Relaxed structures: CrSb2

In CrSb2, every Cr atom was replaced by Mo or W. Each began in the structure of CrSb2, and the atoms and the lattice relaxed within its symmetry.

CrSb2 (Pnnm), spin-polarized, not the ground state, relaxed in LDA (SIESTA):
{"group": "Pnnm", "cell": {"a": 6.014, "b": 6.732, "c": 3.145}, "sites": [["Cr", "2a", 0, 0, 0], ["Sb", "4g", 0.1832, 0.3583, 0]]}

MoSb2 (Pnnm), unstable to distortion according to a learned potential, relaxed in PBEsol (VASP):
{"group": "Pnnm", "cell": {"a": 6.3, "b": 6.876, "c": 3.181}, "sites": [["Mo", "2a", 0, 0, 0], ["Sb", "4g", 0.1915, 0.3587, 0]]}

MoSb2 (Pnnm), unstable to distortion according to a learned potential, relaxed in LDA (SIESTA):
{"group": "Pnnm", "cell": {"a": 6.289, "b": 6.874, "c": 3.179}, "sites": [["Mo", "2a", 0, 0, 0], ["Sb", "4g", 0.1894, 0.359, 0]]}

WSb2 (Pnnm), unstable to distortion according to a learned potential, relaxed in PBEsol (VASP):
{"group": "Pnnm", "cell": {"a": 6.441, "b": 6.985, "c": 3.008}, "sites": [["Sb", "4g", 0.1762, 0.3576, 0], ["W", "2a", 0, 0, 0]]}

WSb2 (Pnnm), unstable to distortion according to a learned potential, relaxed in LDA (SIESTA):
{"group": "Pnnm", "cell": {"a": 6.429, "b": 6.965, "c": 3.002}, "sites": [["Sb", "4g", 0.1752, 0.3574, 0], ["W", "2a", 0, 0, 0]]}

MoSb2 (Pnnm), held on the lattice of CrSb2, relaxed in PBEsol (VASP):
{"group": "Pnnm", "cell": {"a": 6.031, "b": 6.763, "c": 3.144}, "sites": [["Mo", "2a", 0, 0, 0], ["Sb", "4g", 0.1854, 0.3577, 0]]}

MoSb2 (Pnnm), held on the lattice of CrSb2, relaxed in LDA (SIESTA):
{"group": "Pnnm", "cell": {"a": 6.014, "b": 6.733, "c": 3.145}, "sites": [["Mo", "2a", 0, 0, 0], ["Sb", "4g", 0.1841, 0.3585, 0]]}
